Nb2FeCo3 (P63/mmc)

The starting structure is Materials Project mp-1220766.

Method
VASP relaxed the atoms and the lattice in PBE, with PBE PAW potentials (Fe_pv, Co, Nb_pv), a 520 eV cutoff, Gaussian smearing of 0.1 eV and 7×7×4 k-points along the computed cell's own vectors. The spins are collinear and spin–orbit coupling is left out, so no moment has an orbital part. An atom's moment is the part within a sphere round it, so the atoms' moments needn't add up to the cell's. In a test, such moments on V to Ni lay typically 0.2 to 0.4 μB from measured ordered moments. In a test, a search of spin orders like the one below ended with antiparallel spins for three in four known antiferromagnets, and with parallel ones for seven in eight ferromagnets.

Computing times, on virtual CPUs of a shared Intel Xeon server
Method | k-points | Work | Runs | Total CPU time
PBE (VASP) | 7×7×4 | 1 cell of 12 atoms, relaxed | 7 | 7.5 h
A total includes any relaxation, mostly from another method's geometry, and further runs for band edges, spin states, other properties or references, whose cells and meshes can differ.

The PBE formation energy is against the pure elements, each relaxed by the same method, and has no fitted corrections. In a test on known compounds, such values lay typically 0.05 eV per atom from measured enthalpies, and over 0.18 in one case of ten. It doesn't show whether the crystal is stable against other compounds.

Structure
The crystal is hexagonal (P63/mmc). Its 12-atom cell in fractional coordinates:
a, b, c = 4.817, 4.817, 7.694 Å; α, β, γ = 90°, 90°, 120°
Fe 0 0 0
Fe 0 0 0.5
Co 0.1689 0.3379 0.75
Co 0.6621 0.8311 0.75
Co 0.1689 0.8311 0.75
Co 0.8311 0.6621 0.25
Co 0.3379 0.1689 0.25
Co 0.8311 0.1689 0.25
Nb 0.6667 0.3333 0.9372
Nb 0.3333 0.6667 0.0628
Nb 0.3333 0.6667 0.4372
Nb 0.6667 0.3333 0.5628

Spin moments in μB, in the same order of atoms:
PBE: 1.80 1.80 0.41 0.41 0.41 0.41 0.41 0.41 −0.18 −0.18 −0.18 −0.18

Results
Net spin moment of the 12-atom cell: PBE gives 5.17 μB
Formation energy: PBE gives −0.161 eV/atom
Volume: PBE gives 12.89 Å³ per atom

In PBE the state given has parallel spins, and no gap or one of under 0.1 eV. Its spins started with sizes of 3 μB on Fe and 2.5 μB on Co. The crystal was first relaxed from a start with parallel spins, and two other patterns of signs were then tried at that geometry. The first state is the one given. The nearest other had antiparallel spins that cancel, and lay 2 meV per atom of Co or Fe above it. So small a difference leaves the true order open. The relaxation kept the symmetry of the atoms and their starting spins. Any distortions of under 0.02 Å were then averaged out.